Relaxed structures from a DFT study of Ca on Hf's site in HfO2 (P42/nmc)

They can include metastable forms and reference structures, such as a clean host or a free molecule. Learned potentials proposed many of the starting structures, and made any amorphous part.

A periodic cell (CaHf19O40, charge -2), relaxed in HSE06:
60
Lattice="3.5764 7.1528 -5.2019 3.5764 7.1528 5.2019 7.1528 -3.5764 -5.2019" pbc="T T T"
O 9.85 2.463 -8.126
O 8.17 4.488 -7.557
Hf 6.33 4.482 -6.48
Hf 9.885 4.503 -6.44
O 6.456 2.655 -5.587
O 9.649 2.702 -5.566
O 9.848 6.306 -5.505
O 13.509 9.764 -5.49
O 6.264 6.296 -5.43
O 8.046 8.041 -4.985
O 8.072 0.821 -4.92
O 4.68 4.422 -4.873
O 8.021 4.536 -4.918
O 11.471 8.121 -4.94
Hf 8.047 2.68 -3.966
Hf 11.595 6.305 -3.959
Hf 8.077 -0.951 -3.877
Hf 4.485 6.256 -3.936
Hf 8.032 6.305 -3.886
Hf 8.055 9.82 -3.95
Hf 11.639 9.838 -3.857
Hf 4.366 2.68 -3.825
O 6.252 2.615 -2.955
O 9.836 10.092 -2.953
O 6.261 -0.71 -2.905
O 9.838 2.737 -2.937
O 9.839 6.08 -2.896
O 6.25 6.174 -2.852
O 6.286 9.929 -2.855
O 2.577 2.695 -2.792
O 4.32 8.043 -2.474
O 8.221 8.066 -2.486
O 11.517 8.042 -2.355
O 4.422 0.999 -2.336
O 8.081 0.967 -2.316
O 4.453 4.349 -2.264
O 8.016 4.393 -2.318
O 8.073 11.764 -2.256
Hf 6.252 0.96 -1.367
Hf 9.84 4.395 -1.363
Hf 2.685 0.889 -1.278
Hf 2.626 4.457 -1.269
Hf 6.253 4.508 -1.324
Ca 6.267 8.053 -1.283
Hf 6.274 11.594 -1.336
Hf 9.802 7.998 -1.239
O 6.123 2.75 -0.318
O 9.817 6.2 -0.3
O 2.675 2.638 -0.228
O 6.27 6.109 -0.099
O 6.237 10 -0.099
O 0.893 0.884 0.227
O 8.16 4.403 0.253
O 4.258 4.516 0.333
O 4.368 8.033 0.3
O 8.151 8.067 0.287
Hf 8.077 6.223 1.248
Hf 4.573 6.26 1.376
O 6.364 6.244 2.408
O 4.516 7.927 2.88

A periodic cell (CaHf19O40, charge -1, net moment 1 μB), relaxed in HSE06:
60
Lattice="3.5764 7.1528 -5.2019 3.5764 7.1528 5.2019 7.1528 -3.5764 -5.2019" pbc="T T T"
O 9.824 2.45 -8.123
O 8.168 4.472 -7.578
Hf 6.371 4.461 -6.555
Hf 9.893 4.533 -6.45
O 6.359 2.697 -5.519
O 9.75 2.731 -5.538
O 9.804 6.308 -5.469
O 13.49 9.794 -5.495
O 6.133 6.199 -5.433
O 8.025 4.528 -4.957
O 7.926 8.009 -4.958
O 11.511 8.068 -4.952
O 8.06 0.881 -4.93
O 4.491 4.387 -4.891
Hf 8.053 2.71 -3.956
Hf 8.072 -0.906 -3.899
Hf 4.445 6.332 -3.902
Hf 8.016 6.282 -3.857
Hf 11.576 6.306 -3.884
Hf 8.043 9.804 -3.937
Hf 11.632 9.803 -3.894
Hf 4.422 2.6 -3.759
O 6.262 -0.742 -2.882
O 6.288 2.645 -2.902
O 9.841 2.687 -2.932
O 9.833 6.071 -2.888
O 6.224 6.154 -2.855
O 6.276 9.934 -2.863
O 9.852 10.008 -2.917
O 2.59 2.633 -2.804
O 4.323 8.019 -2.496
O 8.218 8.043 -2.476
O 8.067 0.945 -2.342
O 4.45 1.008 -2.284
O 4.454 4.322 -2.266
O 8.023 4.412 -2.335
O 11.528 8.006 -2.342
O 8.115 11.756 -2.317
Hf 6.301 11.687 -1.44
Hf 2.662 0.868 -1.267
Hf 6.283 0.923 -1.348
Hf 9.838 4.436 -1.349
Hf 2.649 4.469 -1.273
Hf 6.242 4.481 -1.317
Ca 6.288 8.059 -1.296
Hf 9.799 8.046 -1.236
O 6.147 2.701 -0.276
O 9.837 6.227 -0.292
O 2.641 2.658 -0.242
O 6.265 6.108 -0.11
O 6.447 10.115 -0.112
O 0.889 0.911 0.215
O 8.148 4.397 0.239
O 4.295 4.49 0.314
O 8.149 8.035 0.309
O 4.449 8.107 0.267
Hf 8.086 6.196 1.239
Hf 4.589 6.275 1.329
O 6.381 6.278 2.398
O 4.49 7.919 2.861

A periodic cell (CaHf19O40), relaxed in DD-RSH-CAM:
60
Lattice="3.5764 7.1528 -5.2019 3.5764 7.1528 5.2019 7.1528 -3.5764 -5.2019" pbc="T T T"
O 9.633 2.558 -8.039
O 8.047 4.507 -7.561
Hf 6.245 4.377 -6.534
Hf 9.844 4.428 -6.535
O 6.264 2.591 -5.503
O 9.789 2.687 -5.471
O 9.726 6.224 -5.544
O 6.257 6.304 -5.511
O 13.363 9.741 -5.467
O 8.061 8.055 -5.102
O 7.952 4.435 -4.955
O 8.104 0.848 -4.912
O 4.585 4.45 -4.949
O 11.457 7.985 -4.916
O 6.226 6.406 -4.097
Hf 8.016 -1.028 -3.985
Hf 4.54 2.599 -4.022
Hf 4.135 6.235 -3.96
Hf 8.309 6.244 -3.991
Hf 8.03 2.621 -3.949
Hf 11.782 6.231 -3.86
Hf 7.941 9.745 -3.93
Hf 11.483 9.775 -3.925
O 6.291 -0.8 -2.901
O 6.244 2.769 -2.86
O 9.773 2.947 -2.909
O 9.954 6.129 -2.874
O 6.198 9.897 -2.861
O 9.746 9.94 -2.856
O 2.836 2.798 -2.778
O 4.319 7.909 -2.559
O 8.134 7.928 -2.571
O 4.49 0.914 -2.466
O 8.065 1.068 -2.298
O 4.567 4.88 -2.269
O 7.889 4.857 -2.299
O 11.57 7.97 -2.313
O 7.987 11.747 -2.321
Hf 6.259 0.876 -1.355
Hf 2.767 0.978 -1.403
Hf 9.835 4.464 -1.374
Hf 2.678 4.492 -1.269
Hf 9.762 7.948 -1.344
Ca 6.216 8.047 -1.289
Hf 6.245 11.541 -1.308
Hf 6.237 4.428 -1.2
O 9.832 6.231 -0.288
O 2.631 2.625 -0.237
O 6.229 2.665 -0.239
O 6.223 6.121 -0.088
O 6.271 9.938 -0.099
O 0.748 0.834 0.108
O 8.114 7.992 0.201
O 4.363 8.065 0.25
O 4.335 4.417 0.292
O 8.109 4.395 0.252
Hf 8.017 6.205 1.282
Hf 4.496 6.274 1.296
O 6.275 6.254 2.436
O 4.583 8.092 2.797

A periodic cell (CaHf19O40, charge -1, net moment 1 μB), relaxed in DD-RSH-CAM:
60
Lattice="3.5764 7.1528 -5.2019 3.5764 7.1528 5.2019 7.1528 -3.5764 -5.2019" pbc="T T T"
O 9.921 2.561 -8.022
O 8.21 4.521 -7.599
Hf 6.33 4.476 -6.569
Hf 9.839 4.492 -6.369
O 6.576 2.65 -5.744
O 9.669 2.69 -5.515
O 9.858 6.342 -5.493
O 6.2 6.244 -5.404
O 13.538 9.769 -5.412
O 8.08 0.848 -4.982
O 4.682 4.281 -4.975
O 8.069 4.563 -4.961
O 7.975 8.009 -5.004
O 11.427 8.225 -4.987
O 4.526 7.981 -4.404
Hf 8.018 2.71 -4.02
Hf 11.563 6.412 -4.017
Hf 8.087 9.819 -4.002
Hf 4.534 5.992 -3.917
Hf 8.027 6.319 -3.871
Hf 8.103 -0.807 -3.785
Hf 4.308 2.591 -3.825
Hf 11.744 9.874 -3.827
O 6.231 2.483 -3.096
O 9.872 10.206 -3.108
O 6.227 -0.625 -2.938
O 9.784 2.711 -2.906
O 9.843 6.041 -2.866
O 6.375 9.994 -2.851
O 2.518 2.615 -2.787
O 6.252 6.182 -2.802
O 8.308 8.084 -2.531
O 4.393 0.977 -2.372
O 4.444 4.346 -2.376
O 7.924 4.35 -2.376
O 11.553 8.072 -2.428
O 8.102 0.892 -2.345
O 4.361 8.275 -2.324
O 8.084 11.809 -2.293
Hf 6.258 0.959 -1.433
Hf 9.711 4.36 -1.393
Hf 6.309 11.612 -1.36
Hf 2.734 0.864 -1.262
Hf 2.629 4.453 -1.254
Hf 6.201 4.564 -1.26
Ca 6.349 8.093 -1.304
Hf 9.862 7.923 -1.242
O 5.945 2.737 -0.478
O 9.908 6.118 -0.278
O 2.622 2.63 -0.228
O 6.254 6.17 -0.073
O 6.167 10.025 -0.087
O 8.083 4.397 0.175
O 8.198 8.051 0.227
O 4.283 4.546 0.267
O 4.312 8.057 0.421
Hf 8.075 6.218 1.243
Hf 4.548 6.274 1.425
O 6.377 6.249 2.408
O 4.47 7.757 3.177

A periodic cell (CaHf19O40, charge -2), relaxed in DD-RSH-CAM:
60
Lattice="3.5764 7.1528 -5.2019 3.5764 7.1528 5.2019 7.1528 -3.5764 -5.2019" pbc="T T T"
O 9.85 2.463 -8.131
O 8.167 4.489 -7.552
Hf 6.328 4.482 -6.48
Hf 9.883 4.501 -6.439
O 6.456 2.657 -5.59
O 9.649 2.7 -5.569
O 9.851 6.305 -5.509
O 13.509 9.767 -5.496
O 6.264 6.296 -5.435
O 8.045 8.04 -4.98
O 8.073 0.822 -4.917
O 4.677 4.423 -4.868
O 8.02 4.535 -4.915
O 11.47 8.121 -4.933
Hf 8.047 2.68 -3.967
Hf 11.597 6.304 -3.959
Hf 8.055 9.819 -3.951
Hf 8.076 -0.949 -3.878
Hf 4.484 6.257 -3.937
Hf 8.033 6.304 -3.888
Hf 11.639 9.838 -3.855
Hf 4.371 2.68 -3.823
O 6.255 2.613 -2.956
O 9.836 10.092 -2.958
O 6.26 -0.711 -2.91
O 9.837 2.739 -2.939
O 9.84 6.082 -2.901
O 6.25 6.171 -2.859
O 6.286 9.932 -2.861
O 2.58 2.695 -2.796
O 4.315 8.046 -2.472
O 8.226 8.064 -2.484
O 4.423 1.001 -2.331
O 8.08 0.966 -2.311
O 4.453 4.349 -2.261
O 8.017 4.394 -2.313
O 11.52 8.041 -2.349
O 8.073 11.764 -2.253
Hf 6.252 0.958 -1.367
Hf 9.841 4.398 -1.363
Hf 2.685 0.889 -1.278
Hf 2.629 4.457 -1.268
Hf 6.254 4.506 -1.325
Ca 6.267 8.053 -1.284
Hf 6.273 11.596 -1.338
Hf 9.804 8 -1.238
O 6.123 2.748 -0.323
O 9.815 6.201 -0.304
O 2.674 2.638 -0.233
O 6.269 6.104 -0.1
O 6.238 10.005 -0.101
O 0.894 0.885 0.231
O 8.161 4.403 0.26
O 4.261 4.515 0.338
O 4.366 8.033 0.304
O 8.153 8.067 0.291
Hf 8.076 6.224 1.248
Hf 4.569 6.26 1.377
O 6.362 6.244 2.404
O 4.516 7.925 2.885

A periodic cell (CaHf19O40, charge -1, net moment 1 μB), relaxed in DD-RSH-CAM:
60
Lattice="3.5764 7.1528 -5.2019 3.5764 7.1528 5.2019 7.1528 -3.5764 -5.2019" pbc="T T T"
O 9.825 2.451 -8.128
O 8.168 4.474 -7.574
Hf 6.372 4.463 -6.559
Hf 9.891 4.53 -6.448
O 6.361 2.699 -5.527
O 9.746 2.729 -5.542
O 9.806 6.307 -5.475
O 13.495 9.794 -5.502
O 6.132 6.2 -5.438
O 8.025 4.529 -4.954
O 7.925 8.009 -4.953
O 8.06 0.882 -4.928
O 4.495 4.382 -4.878
O 11.507 8.069 -4.946
Hf 8.051 2.71 -3.958
Hf 8.071 -0.904 -3.901
Hf 4.445 6.342 -3.901
Hf 8.017 6.282 -3.857
Hf 11.578 6.305 -3.884
Hf 8.044 9.804 -3.938
Hf 11.634 9.802 -3.895
Hf 4.42 2.593 -3.753
O 6.261 -0.742 -2.888
O 6.287 2.643 -2.905
O 9.839 2.686 -2.934
O 9.835 6.07 -2.894
O 6.224 6.153 -2.861
O 6.276 9.938 -2.871
O 9.854 10.01 -2.923
O 2.589 2.63 -2.806
O 4.32 8.021 -2.494
O 8.221 8.042 -2.474
O 8.064 0.944 -2.34
O 4.449 1.008 -2.28
O 4.454 4.32 -2.261
O 8.024 4.412 -2.332
O 11.529 8.005 -2.338
O 8.115 11.757 -2.31
Hf 9.838 4.437 -1.351
Hf 6.297 11.688 -1.445
Hf 2.661 0.867 -1.265
Hf 6.283 0.922 -1.348
Hf 2.65 4.468 -1.274
Hf 6.242 4.48 -1.318
Ca 6.289 8.062 -1.292
Hf 9.801 8.047 -1.235
O 6.147 2.7 -0.283
O 9.835 6.227 -0.297
O 2.64 2.658 -0.246
O 6.264 6.103 -0.112
O 6.457 10.129 -0.112
O 0.889 0.915 0.219
O 8.151 4.395 0.244
O 4.297 4.489 0.318
O 8.153 8.033 0.315
O 4.443 8.104 0.274
Hf 8.085 6.194 1.237
Hf 4.588 6.272 1.331
O 6.381 6.277 2.393
O 4.49 7.917 2.866
